Relaxed structures: Ni6AuAg3In2

One point defect at a time was put into Ni6AuAg3In2: Ag vacancy (site 2 of 3); Au interstitial. The perfect cell has 36 atoms. Its lattice was held, and the atoms relaxed.

Ni6AuAg3In2 (P3m1), relaxed in r2SCAN:
{"group": "P3m1", "cell": {"a": 4.935, "c": 8.962}, "sites": [["Ag", "1a", 0, 0, 0.2539], ["Ag", "1b", "1/3", "2/3", 0.4066], ["Ag", "1c", "2/3", "1/3", 0.2536], ["Au", "1a", 0, 0, 0.7498], ["In", "1b", "1/3", "2/3", 0.0796], ["In", "1c", "2/3", "1/3", 0.7505], ["Ni", "3d", 0.3323, 0.1661, 0.995], ["Ni", "3d", 0.3332, 0.1666, 0.507]]}

Ni6AuAg3In2 (P3m1), relaxed in r2SCAN+SOC:
{"group": "P3m1", "cell": {"a": 4.934, "c": 8.95}, "sites": [["Ag", "1a", 0, 0, 0.746], ["Ag", "1b", "1/3", "2/3", 0.7464], ["Ag", "1c", "2/3", "1/3", 0.5934], ["Au", "1a", 0, 0, 0.2501], ["In", "1b", "1/3", "2/3", 0.2495], ["In", "1c", "2/3", "1/3", 0.9204], ["Ni", "3d", 0.166, 0.3321, 0.0053], ["Ni", "3d", 0.1665, 0.3329, 0.4927]]}

A neutral Ag vacancy (site 2 of 3) in Ni6AuAg3In2 (P3m1), 36-atom cell, relaxed in r2SCAN:
{"group": "P31m", "cell": {"a": 8.547, "c": 8.962}, "sites": [["Ag", "2b", "1/3", "2/3", 0.7469], ["Ag", "3c", 0, 0.3325, 0.5918], ["Ag", "3c", 0, 0.684, 0.747], ["Au", "3c", 0, 0.6646, 0.2508], ["In", "1a", 0, 0, 0.2509], ["In", "2b", "1/3", "2/3", 0.2498], ["In", "3c", 0, 0.3316, 0.9148], ["Ni", "3c", 0, 0.8354, 0.0073], ["Ni", "3c", 0, 0.8362, 0.4936], ["Ni", "6d", 0.1656, 0.667, 0.0037], ["Ni", "6d", 0.1661, 0.6673, 0.495]]}

A neutral Ag vacancy (site 2 of 3) in Ni6AuAg3In2 (P3m1), 36-atom cell, relaxed in PBEsol:
{"group": "P31m", "cell": {"a": 8.491, "c": 8.91}, "sites": [["Ag", "2b", "1/3", "2/3", 0.7475], ["Ag", "3c", 0, 0.3327, 0.5915], ["Ag", "3c", 0, 0.6825, 0.7477], ["Au", "3c", 0, 0.665, 0.251], ["In", "1a", 0, 0, 0.2514], ["In", "2b", "1/3", "2/3", 0.2503], ["In", "3c", 0, 0.3315, 0.9099], ["Ni", "3c", 0, 0.8352, 0.0071], ["Ni", "3c", 0, 0.8359, 0.495], ["Ni", "6d", 0.1656, 0.667, 0.0039], ["Ni", "6d", 0.1661, 0.6673, 0.496]]}

A neutral Ag vacancy (site 2 of 3) in Ni6AuAg3In2 (P3m1), 36-atom cell, relaxed in r2SCAN+SOC:
{"group": "P31m", "cell": {"a": 8.546, "c": 8.95}, "sites": [["Ag", "2b", "1/3", "2/3", 0.7469], ["Ag", "3c", 0, 0.3325, 0.5919], ["Ag", "3c", 0, 0.684, 0.747], ["Au", "3c", 0, 0.6647, 0.2508], ["In", "1a", 0, 0, 0.2509], ["In", "2b", "1/3", "2/3", 0.2498], ["In", "3c", 0, 0.3316, 0.9149], ["Ni", "3c", 0, 0.8352, 0.0076], ["Ni", "3c", 0, 0.836, 0.4932], ["Ni", "6d", 0.1655, 0.667, 0.0041], ["Ni", "6d", 0.166, 0.6673, 0.4947]]}

A neutral Au interstitial in Ni6AuAg3In2 (P3m1), 36-atom cell, relaxed in r2SCAN:
{"group": "P31m", "cell": {"a": 8.547, "c": 8.962}, "sites": [["Ag", "1a", 0, 0, 0.6597], ["Ag", "2b", "1/3", "2/3", 0.5791], ["Ag", "3c", 0, 0.332, 0.7417], ["Ag", "3c", 0, 0.6629, 0.7416], ["Au", "1a", 0, 0, 0.3584], ["Au", "3c", 0, 0.3271, 0.2428], ["In", "1a", 0, 0, 0.9753], ["In", "2b", "1/3", "2/3", 0.9056], ["In", "3c", 0, 0.6542, 0.2432], ["Ni", "3c", 0, 0.4971, 0.4882], ["Ni", "3c", 0, 0.4974, 0.9979], ["Ni", "6d", 0.1632, 0.8343, 0.4888], ["Ni", "6d", 0.1683, 0.8296, 0.9987]]}

A neutral Au interstitial in Ni6AuAg3In2 (P3m1), 36-atom cell, relaxed in PBEsol:
{"group": "P31m", "cell": {"a": 8.491, "c": 8.91}, "sites": [["Ag", "1a", 0, 0, 0.6548], ["Ag", "2b", "1/3", "2/3", 0.5788], ["Ag", "3c", 0, 0.3315, 0.7428], ["Ag", "3c", 0, 0.6632, 0.7426], ["Au", "1a", 0, 0, 0.3527], ["Au", "3c", 0, 0.3261, 0.2434], ["In", "1a", 0, 0, 0.969], ["In", "2b", "1/3", "2/3", 0.9001], ["In", "3c", 0, 0.6537, 0.2442], ["Ni", "3c", 0, 0.497, 0.4899], ["Ni", "3c", 0, 0.4973, 0.9984], ["Ni", "6d", 0.1631, 0.8346, 0.4902], ["Ni", "6d", 0.1685, 0.8293, 0.9991]]}

A neutral Au interstitial in Ni6AuAg3In2 (P3m1), 36-atom cell, relaxed in r2SCAN+SOC:
{"group": "P31m", "cell": {"a": 8.546, "c": 8.95}, "sites": [["Ag", "1a", 0, 0, 0.6608], ["Ag", "2b", "1/3", "2/3", 0.5789], ["Ag", "3c", 0, 0.3319, 0.7416], ["Ag", "3c", 0, 0.6626, 0.7414], ["Au", "1a", 0, 0, 0.3595], ["Au", "3c", 0, 0.3261, 0.2426], ["In", "1a", 0, 0, 0.9774], ["In", "2b", "1/3", "2/3", 0.9056], ["In", "3c", 0, 0.6536, 0.2431], ["Ni", "3c", 0, 0.4968, 0.4877], ["Ni", "3c", 0, 0.4971, 0.9981], ["Ni", "6d", 0.1632, 0.8343, 0.4884], ["Ni", "6d", 0.1682, 0.8295, 0.9988]]}
